Relaxed structures: HfGeSiN4

In HfGeSiN4, one Hf atom in 4 (6-fold site) was replaced by Sn or Ta. All runs used one cell of 28 atoms, in which the atoms and the lattice relaxed.

HfGeSiN4 (Cm), relaxed in r2SCAN:
{"group": "Cm", "cell": {"a": 10.049, "b": 5.933, "c": 6.114, "beta": 122.64}, "sites": [["Ge", "4b", 0.1257, 0.2534, 0.1256], ["Hf", "2a", 0.0014, 0.5, 0.5189], ["Hf", "2a", 0.3726, 0.5, 0.6316], ["N", "2a", 0.089, 0, 0.2874], ["N", "2a", 0.1224, 0.5, 0.3466], ["N", "2a", 0.1273, 0, 0.8778], ["N", "2a", 0.1555, 0.5, 0.9367], ["N", "4b", 0.3632, 0.2721, 0.3399], ["N", "4b", 0.3764, 0.2428, 0.8734], ["Si", "2a", 0.2759, 0, 0.8247], ["Si", "2a", 0.3756, 0.5, 0.1485]]}

HfGeSiN4 (Cm), relaxed in r2SCANh:
{"group": "Cm", "cell": {"a": 10.003, "b": 5.927, "c": 6.109, "beta": 122.55}, "sites": [["Ge", "4b", 0.1251, 0.2534, 0.1249], ["Hf", "2a", 0.0009, 0.5, 0.5203], ["Hf", "2a", 0.3719, 0.5, 0.6309], ["N", "2a", 0.088, 0, 0.2843], ["N", "2a", 0.1214, 0.5, 0.3457], ["N", "2a", 0.1276, 0, 0.8781], ["N", "2a", 0.1564, 0.5, 0.9379], ["N", "4b", 0.3627, 0.272, 0.3397], ["N", "4b", 0.3773, 0.2417, 0.872], ["Si", "2a", 0.2777, 0, 0.8287], ["Si", "2a", 0.376, 0.5, 0.1511]]}

Sn substituting for Hf (6-fold site) in HfGeSiN4 (Cm), 1 in 4, relaxed in r2SCAN:
28
Lattice="0 5.892 0 -5.2709 -2.946 0.0521 3.4119 0 9.582" pbc="T T T"
N -1.641 2.946 0.441
N -1.436 0 0.574
N -4.374 -1.462 0.73
N -4.374 1.462 0.73
Si -3.71 0 1.359
Si -0.022 0 1.879
Hf -1.825 2.946 2.413
N -0.751 1.334 2.959
N -0.751 4.558 2.959
N -3.62 0 3.108
N -3.805 2.946 3.069
Sn -1.815 0 4.236
Ge 0.81 1.453 4.201
Ge 0.81 4.439 4.201
N 0.029 0 5.253
N 0.082 2.946 5.401
N -2.769 -1.453 5.474
N -2.769 1.453 5.474
Si -1.926 2.946 6.044
Si 1.646 2.946 6.66
Hf -0.109 0 7.236
N -2.107 0 7.845
N 0.958 1.612 7.757
N -1.862 2.946 7.792
N 0.958 4.28 7.757
Ge 2.505 1.491 8.952
Ge 2.505 4.401 8.952
Hf -0.153 2.946 9.054

Sn substituting for Hf (6-fold site) in HfGeSiN4 (Cm), 1 in 4, relaxed in PBEsol:
28
Lattice="0 5.8953 0 -5.2311 -2.9477 0.0305 3.4258 0 9.6104" pbc="T T T"
N -1.638 2.948 0.427
N -1.515 0 0.601
N -4.343 -1.469 0.724
N -4.343 1.469 0.724
Si -3.583 0 1.315
Si 0.009 0 1.878
Hf -1.773 2.948 2.399
N -0.721 1.334 2.959
N -0.721 4.561 2.959
N -3.566 0 3.093
N -3.734 2.948 3.054
Sn -1.778 0 4.237
Ge 0.832 1.457 4.203
Ge 0.832 4.438 4.203
N 0.06 0 5.257
N 0.062 2.948 5.424
N -2.734 -1.445 5.485
N -2.734 1.445 5.485
Si -1.865 2.948 6.04
Si 1.662 2.948 6.669
Hf -0.074 0 7.236
N -2.057 0 7.842
N 0.967 1.616 7.773
N -1.841 2.948 7.811
N 0.967 4.279 7.773
Ge 2.509 1.492 8.974
Ge 2.509 4.403 8.974
Hf -0.137 2.948 9.067

Sn substituting for Hf (6-fold site) in HfGeSiN4 (Cm), 1 in 4, relaxed in r2SCANh:
28
Lattice="0 5.8805 0 -5.2394 -2.9402 0.0452 3.4038 0 9.5568" pbc="T T T"
N -1.634 2.94 0.438
N -1.473 0 0.583
N -4.363 -1.457 0.718
N -4.363 1.457 0.718
Si -3.652 0 1.331
Si -0.018 0 1.875
Hf -1.797 2.94 2.407
N -0.735 1.328 2.955
N -0.735 4.553 2.955
N -3.587 0 3.087
N -3.769 2.94 3.052
Sn -1.796 0 4.223
Ge 0.816 1.45 4.185
Ge 0.816 4.43 4.185
N 0.041 0 5.231
N 0.075 2.94 5.386
N -2.746 -1.449 5.453
N -2.746 1.449 5.453
Si -1.899 2.94 6.024
Si 1.648 2.94 6.641
Hf -0.095 0 7.209
N 0.962 1.611 7.735
N 0.962 4.269 7.735
N -2.083 0 7.819
N -1.858 2.94 7.776
Ge 2.5 1.49 8.932
Ge 2.5 4.391 8.932
Hf -0.141 2.94 9.024

Ta substituting for Hf (6-fold site) in HfGeSiN4 (Cm), 1 in 4, relaxed in r2SCAN:
28
Lattice="0 6.0932 0 -5.2298 -3.0466 0.1017 3.2932 0 9.3623" pbc="T T T"
N -1.638 3.047 0.545
N -4.383 -1.414 0.628
N -1.519 0 0.592
N -4.383 1.414 0.628
Si -3.626 0 1.286
Si -0.224 0 1.922
Hf -1.809 3.047 2.541
N -3.851 3.047 2.905
N -3.559 0 3.049
N -0.813 1.322 2.95
N -0.813 4.771 2.95
Ge 0.831 1.484 4.06
Ge 0.831 4.609 4.06
Ta -1.826 0 4.339
N -2.609 -1.634 5.197
N 0.032 0 5.182
N -2.609 1.634 5.197
N 0.084 3.047 5.324
Si -1.849 3.047 5.916
Si 1.354 3.047 6.655
Hf -0.207 0 7.171
N -2.255 0 7.621
N 0.823 1.679 7.628
N 0.823 4.414 7.628
N -1.943 3.047 7.664
Ge 2.424 1.563 8.773
Ge 2.424 4.53 8.773
Hf -0.26 3.047 9.023

Ta substituting for Hf (6-fold site) in HfGeSiN4 (Cm), 1 in 4, relaxed in PBEsol:
28
Lattice="0 6.029 0 -5.2084 -3.0145 0.049 3.3759 0 9.4536" pbc="T T T"
N -1.64 3.015 0.495
N -4.372 -1.44 0.648
N -1.569 0 0.605
N -4.372 1.44 0.648
Si -3.544 0 1.256
Si -0.143 0 1.888
Hf -1.771 3.015 2.478
N -3.784 3.015 2.922
N -3.496 0 3.037
N -0.787 1.313 2.955
N -0.787 4.716 2.955
Ge 0.839 1.478 4.09
Ge 0.839 4.551 4.09
Ta -1.802 0 4.325
N 0.048 0 5.189
N -2.585 -1.581 5.278
N -2.585 1.581 5.278
N 0.105 3.015 5.37
Si -1.771 3.015 5.951
Si 1.502 3.015 6.648
Hf -0.109 0 7.17
N -2.123 0 7.674
N 0.916 1.66 7.66
N -1.855 3.015 7.711
N 0.916 4.369 7.66
Ge 2.496 1.539 8.843
Ge 2.496 4.49 8.843
Hf -0.165 3.015 9.031
